Relaxed structures: HfTi2Ni2Si3

Biaxial strain was applied to HfTi2Ni2Si3 in the (001) plane. Positive strain is tensile. Indices refer to the conventional cell of the ordered crystal (Pm). The atoms and the rest of the lattice relaxed, so that the only stress is the imposed one.

HfTi2Ni2Si3 (Pm), relaxed in rSCAN (VASP):
{"group": "Pm", "cell": {"a": 4.689, "b": 3.688, "c": 6.73, "beta": 97.73}, "sites": [["Hf", "1a", 0.2838, 0, 0.9986], ["Ni", "1a", 0.8145, 0, 0.2267], ["Ni", "1b", 0.1347, 0.5, 0.7379], ["Si", "1a", 0.144, 0, 0.5465], ["Si", "1b", 0.8201, 0.5, 0.4446], ["Si", "1b", 0.8233, 0.5, 0.0109], ["Ti", "1a", 0.6675, 0, 0.7035], ["Ti", "1b", 0.3121, 0.5, 0.3312]]}

HfTi2Ni2Si3 (Pm), +1% biaxial strain in the (001) plane, relaxed in PBEsol (VASP):
{"group": "Pm", "cell": {"a": 4.656, "b": 3.715, "c": 6.606, "beta": 96.51}, "sites": [["Hf", "1a", 0.2806, 0, 0.999], ["Ni", "1a", 0.8167, 0, 0.2308], ["Ni", "1b", 0.1362, 0.5, 0.7393], ["Si", "1a", 0.1522, 0, 0.5444], ["Si", "1b", 0.8051, 0.5, 0.0125], ["Si", "1b", 0.823, 0.5, 0.4472], ["Ti", "1a", 0.6683, 0, 0.7019], ["Ti", "1b", 0.3179, 0.5, 0.3248]]}

HfTi2Ni2Si3 (Pm), +2% biaxial strain in the (001) plane, relaxed in PBEsol (VASP):
{"group": "Pm", "cell": {"a": 4.703, "b": 3.751, "c": 6.514, "beta": 97.19}, "sites": [["Hf", "1a", 0.2802, 0, 0.0007], ["Ni", "1a", 0.8152, 0, 0.2271], ["Ni", "1b", 0.1369, 0.5, 0.7405], ["Si", "1a", 0.15, 0, 0.5465], ["Si", "1b", 0.8109, 0.5, 0.011], ["Si", "1b", 0.822, 0.5, 0.4438], ["Ti", "1a", 0.669, 0, 0.7018], ["Ti", "1b", 0.3159, 0.5, 0.3286]]}

HfTi2Ni2Si3 (Pm), +3% biaxial strain in the (001) plane, relaxed in PBEsol (VASP):
{"group": "Pm", "cell": {"a": 4.748, "b": 3.788, "c": 6.427, "beta": 97.68}, "sites": [["Hf", "1a", 0.2798, 0, 0.0023], ["Ni", "1a", 0.8143, 0, 0.2243], ["Ni", "1b", 0.1374, 0.5, 0.742], ["Si", "1a", 0.1487, 0, 0.5481], ["Si", "1b", 0.8146, 0.5, 0.0101], ["Si", "1b", 0.8211, 0.5, 0.4411], ["Ti", "1a", 0.6695, 0, 0.701], ["Ti", "1b", 0.3146, 0.5, 0.3311]]}

HfTi2Ni2Si3 (Pm), +3% biaxial strain in the (001) plane, relaxed in rSCAN (VASP):
{"group": "Pm", "cell": {"a": 4.827, "b": 3.795, "c": 6.474, "beta": 99.22}, "sites": [["Hf", "1a", 0.2826, 0, 0.0035], ["Ni", "1a", 0.8157, 0, 0.2194], ["Ni", "1b", 0.1334, 0.5, 0.7415], ["Si", "1a", 0.1393, 0, 0.5518], ["Si", "1b", 0.8176, 0.5, 0.435], ["Si", "1b", 0.8346, 0.5, 0.0089], ["Ti", "1a", 0.6678, 0, 0.6999], ["Ti", "1b", 0.3091, 0.5, 0.3401]]}

HfTi2Ni2Si3 (Pm), +3% biaxial strain in the (001) plane, other dimensions held, relaxed in PBEsol (VASP):
{"group": "Pm", "cell": {"a": 4.749, "b": 3.788, "c": 6.708, "beta": 95.93}, "sites": [["Hf", "1a", 0.2807, 0, 0.997], ["Ni", "1a", 0.8219, 0, 0.2316], ["Ni", "1b", 0.1241, 0.5, 0.7375], ["Si", "1a", 0.1507, 0, 0.5484], ["Si", "1b", 0.8116, 0.5, 0.0142], ["Si", "1b", 0.8244, 0.5, 0.4439], ["Ti", "1a", 0.6669, 0, 0.6983], ["Ti", "1b", 0.3198, 0.5, 0.329]]}
